Relaxed structures: AlIn2Sb3

A uniaxial stress strained AlIn2Sb3 along [100]. Positive strain is tensile. Indices refer to the conventional cell of the ordered crystal (Imm2). The atoms and the rest of the lattice relaxed, so that the only stress is the imposed one.

AlIn2Sb3 (Imm2), -2% uniaxial strain along [100], relaxed in r2SCAN:
{"group": "Imm2", "cell": {"a": 5.858, "b": 35.361, "c": 6.102}, "sites": [["Al", "4d", 0, 0.0808, 0.3907], ["Al", "4d", 0, 0.3339, 0.5995], ["In", "2a", 0, 0, 0.9951], ["In", "2b", 0, 0.5, 0.0111], ["In", "4d", 0, 0.1713, 0.6109], ["In", "4d", 0, 0.2478, 0.0054], ["In", "4d", 0, 0.4175, 0.403], ["Sb", "2a", 0, 0, 0.4857], ["Sb", "2b", 0, 0.5, 0.5043], ["Sb", "4d", 0, 0.086, 0.8734], ["Sb", "4d", 0, 0.1578, 0.112], ["Sb", "4d", 0, 0.2562, 0.5097], ["Sb", "4d", 0, 0.3362, 0.1004], ["Sb", "4d", 0, 0.4114, 0.8969]]}

AlIn2Sb3 (Imm2), -2% uniaxial strain along [100], relaxed in PBEsol:
{"group": "Imm2", "cell": {"a": 5.805, "b": 34.331, "c": 6.09}, "sites": [["Al", "4d", 0, 0.0817, 0.6277], ["Al", "4d", 0, 0.3354, 0.3799], ["In", "2a", 0, 0, 0.9799], ["In", "2b", 0, 0.5, 0.9515], ["In", "4d", 0, 0.1721, 0.3784], ["In", "4d", 0, 0.2477, 0.0154], ["In", "4d", 0, 0.4172, 0.613], ["Sb", "2a", 0, 0, 0.4903], ["Sb", "2b", 0, 0.5, 0.4592], ["Sb", "4d", 0, 0.085, 0.1499], ["Sb", "4d", 0, 0.157, 0.8747], ["Sb", "4d", 0, 0.2575, 0.5129], ["Sb", "4d", 0, 0.3358, 0.8871], ["Sb", "4d", 0, 0.4129, 0.1205]]}

AlIn2Sb3 (Imm2), -1% uniaxial strain along [100], relaxed in r2SCAN:
{"group": "Imm2", "cell": {"a": 5.918, "b": 35.36, "c": 6.091}, "sites": [["Al", "4d", 0, 0.0805, 0.6035], ["Al", "4d", 0, 0.3333, 0.403], ["In", "2a", 0, 0, 0.9984], ["In", "2b", 0, 0.5, 0.99], ["In", "4d", 0, 0.1703, 0.3969], ["In", "4d", 0, 0.248, 0.9992], ["In", "4d", 0, 0.4173, 0.596], ["Sb", "2a", 0, 0, 0.5071], ["Sb", "2b", 0, 0.5, 0.4949], ["Sb", "4d", 0, 0.0861, 0.1169], ["Sb", "4d", 0, 0.159, 0.894], ["Sb", "4d", 0, 0.2555, 0.4944], ["Sb", "4d", 0, 0.3361, 0.9], ["Sb", "4d", 0, 0.4113, 0.101]]}

AlIn2Sb3 (Imm2), -1% uniaxial strain along [100], relaxed in PBEsol:
{"group": "Imm2", "cell": {"a": 5.864, "b": 34.32, "c": 6.076}, "sites": [["Al", "4d", 0, 0.0816, 0.6246], ["Al", "4d", 0, 0.3351, 0.3823], ["In", "2a", 0, 0, 0.9732], ["In", "2b", 0, 0.5, 0.9598], ["In", "4d", 0, 0.1712, 0.3811], ["In", "4d", 0, 0.2474, 0.0158], ["In", "4d", 0, 0.4172, 0.6161], ["Sb", "2a", 0, 0, 0.4841], ["Sb", "2b", 0, 0.5, 0.4648], ["Sb", "4d", 0, 0.085, 0.1434], ["Sb", "4d", 0, 0.1576, 0.8763], ["Sb", "4d", 0, 0.2568, 0.5126], ["Sb", "4d", 0, 0.3354, 0.8855], ["Sb", "4d", 0, 0.4123, 0.1214]]}

AlIn2Sb3 (Imm2), +1% uniaxial strain along [100], relaxed in r2SCAN:
{"group": "Imm2", "cell": {"a": 6.038, "b": 35.481, "c": 6.066}, "sites": [["Al", "4d", 0, 0.0795, 0.5884], ["Al", "4d", 0, 0.3317, 0.4164], ["In", "2a", 0, 0, 0.9869], ["In", "2b", 0, 0.5, 0.9841], ["In", "4d", 0, 0.1689, 0.4116], ["In", "4d", 0, 0.2486, 0.0113], ["In", "4d", 0, 0.417, 0.5849], ["Sb", "2a", 0, 0, 0.4938], ["Sb", "2b", 0, 0.5, 0.4879], ["Sb", "4d", 0, 0.0862, 0.0981], ["Sb", "4d", 0, 0.1609, 0.9075], ["Sb", "4d", 0, 0.2541, 0.5065], ["Sb", "4d", 0, 0.3362, 0.9091], ["Sb", "4d", 0, 0.412, 0.0898]]}

AlIn2Sb3 (Imm2), +1% uniaxial strain along [100], relaxed in PBEsol:
{"group": "Imm2", "cell": {"a": 5.982, "b": 34.285, "c": 6.064}, "sites": [["Al", "4d", 0, 0.0816, 0.6209], ["Al", "4d", 0, 0.3349, 0.3843], ["In", "2a", 0, 0, 0.9707], ["In", "2b", 0, 0.5, 0.9671], ["In", "4d", 0, 0.1702, 0.3841], ["In", "4d", 0, 0.2471, 0.0155], ["In", "4d", 0, 0.417, 0.6175], ["Sb", "2a", 0, 0, 0.4813], ["Sb", "2b", 0, 0.5, 0.4702], ["Sb", "4d", 0, 0.085, 0.1367], ["Sb", "4d", 0, 0.1583, 0.8785], ["Sb", "4d", 0, 0.256, 0.512], ["Sb", "4d", 0, 0.335, 0.8847], ["Sb", "4d", 0, 0.4118, 0.1212]]}

AlIn2Sb3 (Imm2), +2% uniaxial strain along [100], relaxed in r2SCAN:
{"group": "Imm2", "cell": {"a": 6.097, "b": 35.491, "c": 6.059}, "sites": [["Al", "4d", 0, 0.1684, 0.5813], ["Al", "4d", 0, 0.4206, 0.414], ["In", "2a", 0, 0, 0.014], ["In", "2b", 0, 0.5, 0.0126], ["In", "4d", 0, 0.0831, 0.4164], ["In", "4d", 0, 0.2514, 0.9893], ["In", "4d", 0, 0.3314, 0.5868], ["Sb", "2a", 0, 0, 0.5112], ["Sb", "2b", 0, 0.5, 0.5065], ["Sb", "4d", 0, 0.088, 0.9116], ["Sb", "4d", 0, 0.1639, 0.0895], ["Sb", "4d", 0, 0.2461, 0.4936], ["Sb", "4d", 0, 0.3389, 0.091], ["Sb", "4d", 0, 0.4138, 0.9044]]}

AlIn2Sb3 (Imm2), +2% uniaxial strain along [100], relaxed in PBEsol:
{"group": "Imm2", "cell": {"a": 6.042, "b": 34.262, "c": 6.062}, "sites": [["Al", "4d", 0, 0.0816, 0.3802], ["Al", "4d", 0, 0.3349, 0.6155], ["In", "2a", 0, 0, 0.0288], ["In", "2b", 0, 0.5, 0.0303], ["In", "4d", 0, 0.1699, 0.6151], ["In", "4d", 0, 0.247, 0.9853], ["In", "4d", 0, 0.4169, 0.382], ["Sb", "2a", 0, 0, 0.5184], ["Sb", "2b", 0, 0.5, 0.5278], ["Sb", "4d", 0, 0.085, 0.8649], ["Sb", "4d", 0, 0.1584, 0.121], ["Sb", "4d", 0, 0.2559, 0.4887], ["Sb", "4d", 0, 0.3349, 0.1158], ["Sb", "4d", 0, 0.4117, 0.8788]]}

AlIn2Sb3 (Imm2), +2% uniaxial strain along [100], other dimensions held, relaxed in r2SCAN:
{"group": "Imm2", "cell": {"a": 6.097, "b": 35.457, "c": 6.075}, "sites": [["Al", "4d", 0, 0.0795, 0.4135], ["Al", "4d", 0, 0.3316, 0.5823], ["In", "2a", 0, 0, 0.0122], ["In", "2b", 0, 0.5, 0.0142], ["In", "4d", 0, 0.1686, 0.5875], ["In", "4d", 0, 0.2486, 0.9894], ["In", "4d", 0, 0.4168, 0.416], ["Sb", "2a", 0, 0, 0.5057], ["Sb", "2b", 0, 0.5, 0.5109], ["Sb", "4d", 0, 0.0862, 0.9033], ["Sb", "4d", 0, 0.1611, 0.0919], ["Sb", "4d", 0, 0.2539, 0.4938], ["Sb", "4d", 0, 0.3362, 0.0901], ["Sb", "4d", 0, 0.412, 0.9109]]}

AlIn2Sb3 (Imm2), +2% uniaxial strain along [100], other dimensions held, relaxed in PBEsol:
{"group": "Imm2", "cell": {"a": 6.042, "b": 34.292, "c": 6.072}, "sites": [["Al", "4d", 0, 0.1652, 0.3848], ["Al", "4d", 0, 0.4184, 0.6194], ["In", "2a", 0, 0, 0.9699], ["In", "2b", 0, 0.5, 0.9722], ["In", "4d", 0, 0.0831, 0.6175], ["In", "4d", 0, 0.253, 0.0145], ["In", "4d", 0, 0.33, 0.3848], ["Sb", "2a", 0, 0, 0.4726], ["Sb", "2b", 0, 0.5, 0.4827], ["Sb", "4d", 0, 0.0883, 0.1208], ["Sb", "4d", 0, 0.1651, 0.8844], ["Sb", "4d", 0, 0.2441, 0.511], ["Sb", "4d", 0, 0.3416, 0.879], ["Sb", "4d", 0, 0.415, 0.1351]]}
